Relaxed structures: Zr2FePt3

In Zr2FePt3, every Pt atom was replaced by Ni, Cu, Pd or Au. Each began in the structure of Zr2FePt3, and the atoms and the lattice relaxed within its symmetry.

Zr2FePt3 (R-3m), unstable to distortion according to a learned potential, relaxed in PBEsol (Quantum ESPRESSO) (doubtful):
{"group": "R-3m", "cell": {"a": 5.216, "c": 12.311}, "sites": [["Fe", "3b", 0, 0, 0.5], ["Pt", "9e", 0, 0.5, 0], ["Zr", "6c", 0, 0, 0.1275]]}

Zr2FeCu3 (R-3m), held on the lattice of Zr2FePt3, spin-polarized, relaxed in PBEsol (Quantum ESPRESSO):
{"group": "R-3m", "cell": {"a": 5.216, "c": 12.311}, "sites": [["Cu", "9e", 0, 0.5, 0], ["Fe", "3b", 0, 0, 0.5], ["Zr", "6c", 0, 0, 0.129]]}
